Relaxed structures: In2Ga2PAs3

In In2Ga2PAs3, every P atom was replaced by N or Sb. Each began in the structure of In2Ga2PAs3, and the atoms and the lattice relaxed within its symmetry.

In2Ga2NAs3 (R3m), relaxed in PBE (VASP):
{"group": "R3m", "cell": {"a": 4.018, "c": 39.62}, "sites": [["As", "3a", 0, 0, 0.2461], ["As", "3a", 0, 0, 0.7585], ["As", "3a", 0, 0, 0.9965], ["Ga", "3a", 0, 0, 0.4476], ["Ga", "3a", 0, 0, 0.9341], ["In", "3a", 0, 0, 0.1782], ["In", "3a", 0, 0, 0.6918], ["N", "3a", 0, 0, 0.4971]]}

In2Ga2SbAs3 (R3m), relaxed in PBE (VASP):
{"group": "R3m", "cell": {"a": 4.3, "c": 42.497}, "sites": [["As", "3a", 0, 0, 0.2549], ["As", "3a", 0, 0, 0.7496], ["As", "3a", 0, 0, 0.9976], ["Ga", "3a", 0, 0, 0.4336], ["Ga", "3a", 0, 0, 0.939], ["In", "3a", 0, 0, 0.1922], ["In", "3a", 0, 0, 0.6864], ["Sb", "3a", 0, 0, 0.4968]]}
